Relaxed structures: TiCrIr6

In TiCrIr6, a fraction x of the Ir atoms was replaced by Ru. Every composition used one cell of 8 atoms with 6 of these sites, and the atoms and the lattice relaxed.

TiCrIr6 (P4/mmm), spin-polarized, relaxed in rMS-RPBEl (VASP):
{"group": "P4/mmm", "cell": {"a": 5.39, "c": 3.811}, "sites": [["Cr", "1c", 0.5, 0.5, 0], ["Ir", "2f", 0, 0.5, 0], ["Ir", "4k", 0.2549, 0.2549, 0.5], ["Ti", "1a", 0, 0, 0]]}

TiCrIr6 (P4/mmm), spin-polarized, relaxed in HSE06 (our DFT code):
{"group": "P4/mmm", "cell": {"a": 5.402, "c": 3.819}, "sites": [["Cr", "1c", 0.5, 0.5, 0], ["Ir", "2f", 0, 0.5, 0], ["Ir", "4k", 0.2538, 0.2538, 0.5], ["Ti", "1a", 0, 0, 0]]}

TiCrRu2Ir4 (P4/mmm), relaxed in PBEsol (our DFT code):
{"group": "P4/mmm", "cell": {"a": 5.367, "c": 3.779}, "sites": [["Cr", "1c", 0.5, 0.5, 0], ["Ir", "4k", 0.2556, 0.2556, 0.5], ["Ru", "2f", 0, 0.5, 0], ["Ti", "1a", 0, 0, 0]]}

TiCrRu2Ir4 (P4/mmm), relaxed in HSE06 (our DFT code):
{"group": "P4/mmm", "cell": {"a": 5.353, "c": 3.788}, "sites": [["Cr", "1c", 0.5, 0.5, 0], ["Ir", "4k", 0.2557, 0.2557, 0.5], ["Ru", "2f", 0, 0.5, 0], ["Ti", "1a", 0, 0, 0]]}

TiCrRu4Ir2 (Cmmm), relaxed in PBEsol (our DFT code):
{"group": "Cmmm", "cell": {"a": 7.564, "b": 7.6, "c": 3.755}, "sites": [["Cr", "2b", 0, 0.5, 0], ["Ir", "4h", 0.2428, 0.5, 0.5], ["Ru", "4e", 0.25, 0.25, 0], ["Ru", "4j", 0, 0.2576, 0.5], ["Ti", "2a", 0, 0, 0]]}

TiCrRu4Ir2 (Cmmm), relaxed in rMS-RPBEl (VASP):
{"group": "Cmmm", "cell": {"a": 7.594, "b": 7.62, "c": 3.769}, "sites": [["Cr", "2b", 0, 0.5, 0], ["Ir", "4h", 0.2423, 0.5, 0.5], ["Ru", "4e", 0.25, 0.25, 0], ["Ru", "4j", 0, 0.2587, 0.5], ["Ti", "2a", 0, 0, 0]]}

TiCrRu4Ir2 (Cmmm), relaxed in HSE06 (our DFT code):
{"group": "Cmmm", "cell": {"a": 7.521, "b": 7.648, "c": 3.741}, "sites": [["Cr", "2b", 0, 0.5, 0], ["Ir", "4h", 0.2421, 0.5, 0.5], ["Ru", "4e", 0.25, 0.25, 0], ["Ru", "4j", 0, 0.2601, 0.5], ["Ti", "2a", 0, 0, 0]]}

TiCrRu5Ir (Amm2), relaxed in PBEsol (our DFT code):
{"group": "Amm2", "cell": {"a": 3.752, "b": 7.579, "c": 7.564}, "sites": [["Cr", "2a", 0, 0, 0.5087], ["Ir", "2b", 0.5, 0, 0.2561], ["Ru", "2b", 0.5, 0, 0.7388], ["Ru", "4d", 0, 0.2474, 0.749], ["Ru", "4e", 0.5, 0.2407, 0.4991], ["Ti", "2a", 0, 0, 0.0002]]}

TiCrRu5Ir (Amm2), relaxed in HSE06 (our DFT code):
{"group": "Amm2", "cell": {"a": 3.739, "b": 7.598, "c": 7.552}, "sites": [["Cr", "2a", 0, 0, 0.5151], ["Ir", "2b", 0.5, 0, 0.2558], ["Ru", "2b", 0.5, 0, 0.7362], ["Ru", "4d", 0, 0.2458, 0.7482], ["Ru", "4e", 0.5, 0.2383, 0.4977], ["Ti", "2a", 0, 0, 0.0011]]}

TiCrRu6 (P4/mmm), relaxed in PBEsol (our DFT code):
{"group": "P4/mmm", "cell": {"a": 5.345, "c": 3.749}, "sites": [["Cr", "1c", 0.5, 0.5, 0], ["Ru", "2f", 0, 0.5, 0], ["Ru", "4k", 0.2607, 0.2607, 0.5], ["Ti", "1a", 0, 0, 0]]}

TiCrRu6 (P4/mmm), relaxed in rMS-RPBEl (VASP):
{"group": "P4/mmm", "cell": {"a": 5.376, "c": 3.765}, "sites": [["Cr", "1c", 0.5, 0.5, 0], ["Ru", "2f", 0, 0.5, 0], ["Ru", "4k", 0.2617, 0.2617, 0.5], ["Ti", "1a", 0, 0, 0]]}

TiCrRu6 (P4/mmm), relaxed in HSE06 (our DFT code):
{"group": "P4/mmm", "cell": {"a": 5.337, "c": 3.748}, "sites": [["Cr", "1c", 0.5, 0.5, 0], ["Ru", "2f", 0, 0.5, 0], ["Ru", "4k", 0.2631, 0.2631, 0.5], ["Ti", "1a", 0, 0, 0]]}
